Relaxed structures: Pb4Sn2SeTe5

In Pb4Sn2SeTe5, every Pb atom was replaced by Ge or Cd. Each began in the structure of Pb4Sn2SeTe5, and the atoms and the lattice relaxed within its symmetry.

Pb4Sn2SeTe5 (P3m1), relaxed in r2SCAN (our DFT code):
{"group": "P3m1", "cell": {"a": 4.539, "c": 22.251}, "sites": [["Pb", "1a", 0, 0, 0.2381], ["Pb", "1b", "1/3", "2/3", 0.4112], ["Pb", "1b", "1/3", "2/3", 0.9214], ["Pb", "1c", "2/3", "1/3", 0.5841], ["Se", "1b", "1/3", "2/3", 0.1625], ["Sn", "1a", 0, 0, 0.7527], ["Sn", "1c", "2/3", "1/3", 0.0906], ["Te", "1a", 0, 0, 0.0089], ["Te", "1a", 0, 0, 0.4984], ["Te", "1b", "1/3", "2/3", 0.6718], ["Te", "1c", "2/3", "1/3", 0.3254], ["Te", "1c", "2/3", "1/3", 0.8348]]}

Pb4Sn2SeTe5 (P3m1), relaxed in mBEEF (VASP):
{"group": "P3m1", "cell": {"a": 4.517, "c": 22.236}, "sites": [["Pb", "1a", 0, 0, 0.237], ["Pb", "1b", "1/3", "2/3", 0.4094], ["Pb", "1b", "1/3", "2/3", 0.9186], ["Pb", "1c", "2/3", "1/3", 0.582], ["Se", "1b", "1/3", "2/3", 0.1652], ["Sn", "1a", 0, 0, 0.7515], ["Sn", "1c", "2/3", "1/3", 0.0885], ["Te", "1a", 0, 0, 0.0099], ["Te", "1a", 0, 0, 0.5002], ["Te", "1b", "1/3", "2/3", 0.6736], ["Te", "1c", "2/3", "1/3", 0.3278], ["Te", "1c", "2/3", "1/3", 0.8363]]}

Ge4Sn2SeTe5 (P3m1), relaxed in r2SCAN (our DFT code) (doubtful):
{"group": "P3m1", "cell": {"a": 4.239, "c": 22.274}, "sites": [["Ge", "1a", 0, 0, 0.2585], ["Ge", "1b", "1/3", "2/3", 0.4214], ["Ge", "1b", "1/3", "2/3", 0.9297], ["Ge", "1c", "2/3", "1/3", 0.5831], ["Se", "1b", "1/3", "2/3", 0.1653], ["Sn", "1a", 0, 0, 0.7569], ["Sn", "1c", "2/3", "1/3", 0.1022], ["Te", "1a", 0, 0, 0.4858], ["Te", "1a", 0, 0, 0.994], ["Te", "1b", "1/3", "2/3", 0.6475], ["Te", "1c", "2/3", "1/3", 0.323], ["Te", "1c", "2/3", "1/3", 0.8327]]}

Cd4Sn2SeTe5 (P3m1), unstable to distortion according to a learned potential, relaxed in r2SCAN (our DFT code):
{"group": "P3m1", "cell": {"a": 4.334, "c": 21.044}, "sites": [["Cd", "1a", 0, 0, 0.2479], ["Cd", "1b", "1/3", "2/3", 0.4107], ["Cd", "1b", "1/3", "2/3", 0.9225], ["Cd", "1c", "2/3", "1/3", 0.5742], ["Se", "1b", "1/3", "2/3", 0.1737], ["Sn", "1a", 0, 0, 0.7484], ["Sn", "1c", "2/3", "1/3", 0.0959], ["Te", "1a", 0, 0, 0.003], ["Te", "1a", 0, 0, 0.4955], ["Te", "1b", "1/3", "2/3", 0.6603], ["Te", "1c", "2/3", "1/3", 0.3282], ["Te", "1c", "2/3", "1/3", 0.8396]]}

Cd4Sn2SeTe5 (P3m1), unstable to distortion according to a learned potential, relaxed in mBEEF (VASP):
{"group": "P3m1", "cell": {"a": 4.326, "c": 21.039}, "sites": [["Cd", "1a", 0, 0, 0.2497], ["Cd", "1b", "1/3", "2/3", 0.4124], ["Cd", "1b", "1/3", "2/3", 0.9215], ["Cd", "1c", "2/3", "1/3", 0.5752], ["Se", "1b", "1/3", "2/3", 0.172], ["Sn", "1a", 0, 0, 0.7481], ["Sn", "1c", "2/3", "1/3", 0.0941], ["Te", "1a", 0, 0, 0.0015], ["Te", "1a", 0, 0, 0.497], ["Te", "1b", "1/3", "2/3", 0.6613], ["Te", "1c", "2/3", "1/3", 0.329], ["Te", "1c", "2/3", "1/3", 0.8382]]}

Cd4Sn2SeTe5 (P3m1), held on the lattice of Pb4Sn2SeTe5, relaxed in r2SCAN (our DFT code) (doubtful):
{"group": "P3m1", "cell": {"a": 4.533, "c": 22.495}, "sites": [["Cd", "1a", 0, 0, 0.2652], ["Cd", "1b", "1/3", "2/3", 0.4307], ["Cd", "1b", "1/3", "2/3", 0.9399], ["Cd", "1c", "2/3", "1/3", 0.5955], ["Se", "1b", "1/3", "2/3", 0.159], ["Sn", "1a", 0, 0, 0.7551], ["Sn", "1c", "2/3", "1/3", 0.1018], ["Te", "1a", 0, 0, 0.4803], ["Te", "1a", 0, 0, 0.9883], ["Te", "1b", "1/3", "2/3", 0.6443], ["Te", "1c", "2/3", "1/3", 0.3142], ["Te", "1c", "2/3", "1/3", 0.8258]]}

Cd4Sn2SeTe5 (P3m1), held on the lattice of Pb4Sn2SeTe5, relaxed in mBEEF (VASP):
{"group": "P3m1", "cell": {"a": 4.51, "c": 22.541}, "sites": [["Cd", "1a", 0, 0, 0.2662], ["Cd", "1b", "1/3", "2/3", 0.4352], ["Cd", "1b", "1/3", "2/3", 0.9421], ["Cd", "1c", "2/3", "1/3", 0.6028], ["Se", "1b", "1/3", "2/3", 0.1522], ["Sn", "1a", 0, 0, 0.7557], ["Sn", "1c", "2/3", "1/3", 0.097], ["Te", "1a", 0, 0, 0.4798], ["Te", "1a", 0, 0, 0.9869], ["Te", "1b", "1/3", "2/3", 0.6479], ["Te", "1c", "2/3", "1/3", 0.3103], ["Te", "1c", "2/3", "1/3", 0.824]]}
